Pt2Au2Mg3Ag (R-3m)

Pt2Au2Mg3Ag was modelled from PtAuAg2 (R-3m) by replacing 75% of the Ag by Mg in an ordered pattern.

How was it computed?
The geometry is from r2SCAN (VASP, 450 eV cutoff) under symmetry constraints. Values from PBEsol (Quantum ESPRESSO) and the machine-learned potential MACE-MPA-0 follow a separate relaxation.

Computing times, on virtual CPUs of a shared AMD EPYC server
Method | k-points | One run
r2SCAN (VASP) | 7×7×7 | not given
PBEsol (Quantum ESPRESSO) | 7×7×7 | 5.5 min on 16 CPUs
MACE-MPA-0 | n/a | under 1 s on 1 CPU
One run is the wall time to compute the 16-atom cell from scratch, at fixed geometry with those k-points, plus any analysis of its bands, orbitals and charges, which differs between methods.

In a related crystal, the density of states within 0.4 eV of E_F still moved on a denser k-mesh. The density of states is a broadened average over interpolated bands, and can be 20% or more from the value at the Fermi level itself.

What does the calculation predict?
Method | Formation energy (eV/atom) | Volume per atom (Å³) | Bulk modulus (GPa) | Density of states within 0.4 eV of E_F (states/eV per atom)
r2SCAN | −0.394 | 16.81 | n/a | 0.39
PBEsol | −0.371 | 16.45 | n/a | 0.41
MACE-MPA-0 | −0.394 | 17.23 | 99 | n/a

It has no band gap in r2SCAN. The force field EAM has no result, as it relaxes the crystal to another structure.

What is known of its stability?
At 0 K, MACE-MPA-0 finds no imaginary vibration in a supercell of 64 atoms. Its r2SCAN energy of mixing from PtAuAg2 and PtAuMg2 in the R-3m structure is −23 meV/atom.

Where are the atoms?
The crystal is trigonal, R-3m (No. 166, hexagonal axes), with a = 5.931 Å, c = 26.483 Å. Its sites are Mg 18h (0.1667, 0.3335, 0.0872); Ag 6c (0, 0, 0.2492); Pt 9d (0, 1/2, 1/2), 3b (0, 0, 1/2); Au 3a (0, 0, 0), 9e (0, 1/2, 0).